Crystal record: HfTaTiO6 (Imm2)

HfTaTiO6 was built from HfZrTiO6 (Imm2; itself made from HfO2 by substitution) by replacing Zr by Ta.

Method
PBE: plane-wave DFT (our DFT code), gave the structure
MACE-MPA-0: machine-learned potential, relaxed for itself

Computing times, on virtual CPUs of a shared Intel Xeon (Granite Rapids) server
Method | k-points | One run
PBE (our DFT code) | 9×9×9 | 82 s on 6 CPUs
SCAN (VASP) | 9×9×9 | not given
MACE-MPA-0 | n/a | under 1 s on 1 CPU
One run is the wall time to compute the 9-atom cell from scratch, at fixed geometry with those k-points, plus any analysis of its bands, orbitals and charges, which differs between methods.

A machine-learned potential finds that this structure, once disturbed, distorts and gains at least 105 meV per atom. The density of states is a broadened average over interpolated bands, and can be 20% or more from the value at the Fermi level itself. PBE often misses the gap of magnetic compounds like this one. Bulk HfTaTiO6 was computed with parallel spins. At its relaxed geometry under PBE, the lower of two antiparallel starts ends within 15 meV per magnetic atom, so the true order is left open.

Structure
data_HfTaTiO6
_symmetry_space_group_name_H-M 'Imm2'
_symmetry_Int_Tables_number 44
_cell_length_a 3.546
_cell_length_b 4.993
_cell_length_c 10.556
_cell_angle_alpha 90
_cell_angle_beta 90
_cell_angle_gamma 90
loop_
_atom_site_label
_atom_site_fract_x
_atom_site_fract_y
_atom_site_fract_z
O1 0 0.245 0.5033
O2 0 0.2489 0.8277
O3 0 0.2594 0.1673
Ti1 0 0 0.3352
Ta1 0 0 0.671
Hf1 0 0 0.9971

Properties
Property | PBE | MACE-MPA-0
Formation energy (eV/atom) | −2.861 | n/a
Spin moment per atom (μB) | 0.11 | n/a
Volume per atom (Å³) | 10.38 | 10.33
Density of states at E_F (states/eV per atom) | 0.55 | n/a

It has no band gap in PBE, and the states at the Fermi level are mainly Ti d.

Stability
At 0 K, MACE-MPA-0 finds it unstable, with imaginary vibration at the zone centre (down to 128i cm⁻¹).